Relaxed structures: Mg4STe3

Biaxial strain was applied to Mg4STe3 in the (001) plane. Positive strain is tensile. Indices refer to the conventional cell of the ordered crystal (P-4m2). The atoms and the rest of the lattice relaxed, so that the only stress is the imposed one.

Mg4STe3 (P-4m2), -0.75% biaxial strain in the (001) plane, relaxed in PBE (VASP):
{"group": "P-4m2", "cell": {"a": 4.445, "c": 12.562}, "sites": [["Mg", "2g", 0, 0.5, 0.3649], ["Mg", "2g", 0, 0.5, 0.9031], ["S", "1b", 0.5, 0.5, 0], ["Te", "1c", 0.5, 0.5, 0.5], ["Te", "2e", 0, 0, 0.2306]]}

Mg4STe3 (P-4m2), +0.75% biaxial strain in the (001) plane, relaxed in PBE (VASP):
{"group": "P-4m2", "cell": {"a": 4.512, "c": 12.285}, "sites": [["Mg", "2g", 0, 0.5, 0.3642], ["Mg", "2g", 0, 0.5, 0.9049], ["S", "1b", 0.5, 0.5, 0], ["Te", "1c", 0.5, 0.5, 0.5], ["Te", "2e", 0, 0, 0.2293]]}

Mg4STe3 (P-4m2), +1.5% biaxial strain in the (001) plane, relaxed in PBE (VASP):
{"group": "P-4m2", "cell": {"a": 4.546, "c": 12.141}, "sites": [["Mg", "2g", 0, 0.5, 0.3638], ["Mg", "2g", 0, 0.5, 0.9058], ["S", "1b", 0.5, 0.5, 0], ["Te", "1c", 0.5, 0.5, 0.5], ["Te", "2e", 0, 0, 0.2286]]}

Mg4STe3 (P-4m2), +1.5% biaxial strain in the (001) plane, other dimensions held, relaxed in PBE (VASP):
{"group": "P-4m2", "cell": {"a": 4.546, "c": 12.426}, "sites": [["Mg", "2g", 0, 0.5, 0.3644], ["Mg", "2g", 0, 0.5, 0.9041], ["S", "1b", 0.5, 0.5, 0], ["Te", "1c", 0.5, 0.5, 0.5], ["Te", "2e", 0, 0, 0.2297]]}
